Relaxed structures: In6GaTe4Se3

One point defect at a time was put into In6GaTe4Se3: In vacancy (site 3 of 6); In vacancy (site 5 of 6); Se-on-Te antisite (site 2 of 4). The perfect cell has 42 atoms. Its lattice was held, and the atoms relaxed.

In6GaTe4Se3 (Cm), relaxed in r2SCAN:
{"group": "Cm", "cell": {"a": 7.366, "b": 4.253, "c": 24.769, "beta": 95.69}, "sites": [["Ga", "2a", 0.071, 0.5, 0.7159], ["In", "2a", 0.1455, 0, 0.4374], ["In", "2a", 0.2087, 0.5, 0.1313], ["In", "2a", 0.2833, 0, 0.8441], ["In", "2a", 0.3668, 0.5, 0.5897], ["In", "2a", 0.4247, 0, 0.2848], ["In", "2a", 0.4976, 0.5, 0.9959], ["Se", "2a", 0.2209, 0, 0.6494], ["Se", "2a", 0.3501, 0, 0.0574], ["Se", "2a", 0.4323, 0.5, 0.785], ["Te", "2a", 0.0057, 0.5, 0.5094], ["Te", "2a", 0.0682, 0, 0.2154], ["Te", "2a", 0.1405, 0.5, 0.9202], ["Te", "2a", 0.285, 0.5, 0.3642]]}

In6GaTe4Se3 (Cm), relaxed in PBEsol:
{"group": "Cm", "cell": {"a": 7.292, "b": 4.21, "c": 24.374, "beta": 95.72}, "sites": [["Ga", "2a", 0.4273, 0, 0.2833], ["In", "2a", 0.002, 0, 0.0035], ["In", "2a", 0.073, 0.5, 0.716], ["In", "2a", 0.1347, 0, 0.409], ["In", "2a", 0.2195, 0.5, 0.1569], ["In", "2a", 0.2903, 0, 0.869], ["In", "2a", 0.3531, 0.5, 0.5626], ["Se", "2a", 0.0722, 0, 0.2186], ["Se", "2a", 0.147, 0.5, 0.9372], ["Se", "2a", 0.2812, 0.5, 0.3475], ["Te", "2a", 0.2133, 0, 0.6379], ["Te", "2a", 0.3613, 0, 0.0794], ["Te", "2a", 0.4312, 0.5, 0.79], ["Te", "2a", 0.4937, 0, 0.4891]]}

A neutral In vacancy (site 3 of 6) in In6GaTe4Se3 (Cm), 42-atom cell, relaxed in r2SCAN:
41
Lattice="0 7.3657 0 6.3789 -3.6829 0 -2.1263 -1.2276 -24.6471" pbc="T T T"
Te 4.245 -2.46 -22.808
Te 2.118 1.221 -22.815
Te -0.01 4.906 -22.815
In -0.004 -0.002 -20.873
In 4.248 -0.002 -20.873
In 2.126 3.682 -20.884
Se 2.121 -1.23 -19.406
Se 0.009 2.461 -19.404
Se 4.247 2.452 -19.406
Ga 4.274 -2.443 -17.646
Ga 2.136 1.249 -17.646
Ga 0.023 4.908 -17.646
Se -0.003 0.008 -15.901
Se 4.258 -0.007 -15.901
Se 2.126 3.682 -15.895
In 2.146 -1.229 -14.416
In -0.012 2.448 -14.416
In 4.261 2.473 -14.416
Te 4.258 -2.452 -12.473
Te 2.132 1.229 -12.5
Te 0.004 4.914 -12.5
In 0.054 -0.03 -10.619
In 4.253 0.061 -10.619
In 2.076 3.654 -10.618
Te 2.151 -1.241 -8.885
Te -0.02 2.443 -8.884
Te 4.254 2.484 -8.885
In 2.123 1.218 -6.978
In -0.01 4.912 -6.978
Te -0.03 0.015 -5.137
Te 4.251 -0.033 -5.137
Te 2.145 3.694 -5.141
In 2.071 -1.197 -3.387
In 4.252 2.392 -3.387
In 0.055 2.487 -3.385
Se 4.247 -2.459 -1.627
Se 2.117 1.227 -1.622
Se -0.005 4.903 -1.622
In 4.248 -0.027 -0.021
In 2.142 3.692 -0.016
In 6.354 3.692 -0.021

A neutral In vacancy (site 3 of 6) in In6GaTe4Se3 (Cm), 42-atom cell, relaxed in PBEsol:
41
Lattice="0 7.2918 0 6.3149 -3.6459 0 -2.105 -1.2153 -24.2525" pbc="T T T"
Te 4.214 -2.428 -22.402
Te 2.102 1.206 -22.408
Te -0.01 4.863 -22.408
In -0.004 -0.001 -20.49
In 4.207 -0.003 -20.49
In 2.105 3.646 -20.503
Se 2.099 -1.213 -18.991
Se 0.009 2.436 -18.991
Se 4.209 2.424 -18.991
Ga 4.222 -2.424 -17.367
Ga 2.11 1.225 -17.362
Ga 0.011 4.861 -17.362
Se 0.005 -0.001 -15.744
Se 4.211 0.005 -15.744
Se 2.095 3.64 -15.739
In 2.129 -1.224 -14.231
In -0.024 2.417 -14.229
In 4.214 2.456 -14.231
Te 4.21 -2.431 -12.296
Te 2.108 1.216 -12.341
Te 0.002 4.863 -12.341
In 0.066 -0.04 -10.471
In 4.208 0.078 -10.471
In 2.036 3.606 -10.465
Te 2.149 -1.239 -8.722
Te -0.044 2.405 -8.717
Te 4.211 2.481 -8.722
In 2.104 1.209 -6.877
In -0.006 4.864 -6.877
Te 4.208 -0.061 -5.087
Te -0.054 0.029 -5.087
Te 2.151 3.673 -5.091
In 2.033 -1.171 -3.321
In 4.212 2.346 -3.321
In 0.073 2.473 -3.323
Se 4.213 -2.429 -1.623
Se 2.1 1.215 -1.592
Se -0.003 4.858 -1.592
In 6.287 -3.63 -0.002
In 4.21 -0.032 -0.002
In 2.134 3.663 0

A neutral In vacancy (site 5 of 6) in In6GaTe4Se3 (Cm), 42-atom cell, relaxed in r2SCAN:
41
Lattice="0 7.3657 0 6.3789 -3.6829 0 -2.1263 -1.2276 -24.6471" pbc="T T T"
In -2.116 -1.222 -24.6
In 2.134 -1.223 -24.605
In 0.008 2.46 -24.605
Te 4.263 -2.438 -22.779
Te 2.126 1.228 -22.777
Te 0.02 4.911 -22.779
In 0.015 0.008 -20.8
In 4.265 0.005 -20.803
In 2.136 3.691 -20.803
Se 2.142 -1.222 -19.454
Se 0.013 2.466 -19.454
Se 4.267 2.464 -19.51
Ga 4.224 -2.468 -17.419
Ga 2.118 1.223 -17.434
Ga -0.025 4.892 -17.419
Se 4.242 -0.179 -15.962
Se 0.143 0.083 -15.964
Se 1.966 3.763 -15.962
In 2.114 -1.234 -14.494
In -0.012 2.448 -14.494
Te 4.248 -2.475 -12.493
Te 2.126 1.228 -12.493
Te -0.02 4.916 -12.493
In 4.244 -0.05 -10.812
In 0.032 0.018 -10.806
In 2.079 3.701 -10.812
Te 2.123 -1.23 -8.9
Te -0.004 2.453 -8.9
Te 4.245 2.451 -8.913
In 4.251 -2.469 -7.036
In 2.132 1.231 -7.035
In -0.013 4.916 -7.036
Te 0.001 0 -5.201
Te 4.255 0.007 -5.212
Te 2.134 3.682 -5.212
In 2.138 -1.222 -3.274
In 0.01 2.462 -3.274
In 4.255 2.457 -3.278
Se 4.255 -2.451 -1.57
Se 2.133 1.232 -1.571
Se 0.005 4.91 -1.57

A neutral In vacancy (site 5 of 6) in In6GaTe4Se3 (Cm), 42-atom cell, relaxed in PBEsol:
41
Lattice="0 7.2918 0 6.3149 -3.6459 0 -2.105 -1.2153 -24.2525" pbc="T T T"
In 2.11 -1.211 -24.156
In 0.006 2.433 -24.156
In 4.214 2.433 -24.153
Te 4.217 -2.42 -22.311
Te 2.104 1.215 -22.311
Te 0.013 4.862 -22.311
In 0 0 -20.389
In 4.217 0.007 -20.392
In 2.114 3.648 -20.392
Se 2.116 -1.213 -18.957
Se 0.008 2.438 -18.957
Se 4.21 2.431 -18.977
Ga 4.198 -2.414 -17.237
Ga 2.078 1.2 -17.232
Ga 0.008 4.843 -17.237
Se 4.2 -0.124 -15.844
Se 0.097 0.056 -15.83
Se 1.993 3.699 -15.844
In 2.1 -1.224 -14.325
In -0.01 2.431 -14.325
Te 4.205 -2.47 -12.393
Te 2.131 1.23 -12.4
Te -0.037 4.877 -12.393
In 4.205 -0.065 -10.697
In 0.053 0.03 -10.699
In 2.047 3.674 -10.697
Te 2.106 -1.217 -8.782
Te -0.001 2.432 -8.782
Te 4.209 2.43 -8.811
In 4.21 -2.45 -6.945
In 2.121 1.225 -6.947
In -0.017 4.871 -6.945
Te 0.01 0.006 -5.113
Te 4.213 -0.002 -5.123
Te 2.104 3.65 -5.123
In 2.113 -1.212 -3.194
In 0.007 2.436 -3.194
In 4.208 2.43 -3.201
Se 4.208 -2.42 -1.528
Se 2.103 1.214 -1.526
Se 0.008 4.854 -1.528

A neutral Se-on-Te antisite (site 2 of 4) in In6GaTe4Se3 (Cm), 42-atom cell, relaxed in r2SCAN:
42
Lattice="0 7.3657 0 6.3789 -3.6829 0 -2.1263 -1.2276 -24.6471" pbc="T T T"
In 2.113 -1.236 -24.552
In -0.013 2.448 -24.552
In 4.24 2.448 -24.555
Te 4.248 -2.462 -22.674
Te 2.123 1.226 -22.676
Te -0.008 4.91 -22.674
In 0.013 0.008 -20.792
In 4.26 -0.006 -20.796
In 2.125 3.692 -20.796
Se 2.15 -1.217 -19.334
Se 0.021 2.47 -19.334
Se 4.268 2.464 -19.334
Ga 4.244 -2.489 -17.623
Ga 2.141 1.236 -17.619
Ga -0.033 4.92 -17.623
Se 0.005 0.003 -15.967
Se 4.281 0.045 -15.967
Se 2.18 3.684 -15.967
In 2.15 -1.215 -14.508
In 0.023 2.47 -14.508
In 4.277 2.469 -14.459
Te 4.275 -2.439 -12.54
Te 2.149 1.241 -12.539
Te 0.026 4.922 -12.54
In -0.087 -0.05 -10.718
In 4.258 0.101 -10.724
In 2.217 3.637 -10.724
Se 4.243 2.45 -9.069
Te 2.121 -1.233 -9.019
Te -0.008 2.453 -9.019
In 4.234 -2.504 -7.08
In 2.137 1.234 -7.076
In -0.051 4.919 -7.08
Te -0.021 -0.012 -5.36
Te 4.233 -0.01 -5.359
Te 2.108 3.671 -5.359
In 2.115 -1.235 -3.28
In -0.012 2.45 -3.28
In 4.239 2.447 -3.286
Se 4.236 -2.459 -1.397
Se 2.098 1.211 -1.403
Se -0.012 4.898 -1.397

A neutral Se-on-Te antisite (site 2 of 4) in In6GaTe4Se3 (Cm), 42-atom cell, relaxed in PBEsol:
42
Lattice="0 7.2918 0 6.3149 -3.6459 0 -2.105 -1.2153 -24.2525" pbc="T T T"
In 2.1 -1.217 -24.187
In -0.004 2.427 -24.187
In 4.205 2.428 -24.189
Te 4.201 -2.44 -22.349
Te 2.096 1.21 -22.345
Te -0.012 4.858 -22.349
In -0.002 -0.001 -20.449
In 4.206 -0.007 -20.448
In 2.097 3.646 -20.448
Se 2.107 -1.211 -18.95
Se 0.005 2.43 -18.95
Se 4.211 2.431 -18.957
Ga 4.213 -2.443 -17.363
Ga 2.118 1.223 -17.358
Ga -0.009 4.87 -17.363
Se -0.015 -0.009 -15.784
Se 4.216 0.027 -15.785
Se 2.131 3.637 -15.785
In 2.113 -1.211 -14.309
In 0.007 2.436 -14.309
In 4.22 2.436 -14.253
Te 4.225 -2.408 -12.34
Te 2.107 1.217 -12.34
Te 0.027 4.863 -12.34
In -0.073 -0.042 -10.539
In 4.216 0.092 -10.543
In 2.188 3.605 -10.543
Te 2.104 -1.218 -8.791
Te -0.003 2.432 -8.791
Se 4.207 2.429 -8.814
In 2.169 1.252 -6.952
In 4.206 -2.511 -6.948
In -0.071 4.897 -6.948
Te 0.011 0.006 -5.132
Te 4.203 -0.019 -5.13
Te 2.085 3.65 -5.13
In 2.103 -1.218 -3.207
In -0.003 2.43 -3.207
In 4.209 2.43 -3.243
Se 4.207 -2.446 -1.54
Se 2.104 1.215 -1.545
Se -0.015 4.866 -1.54
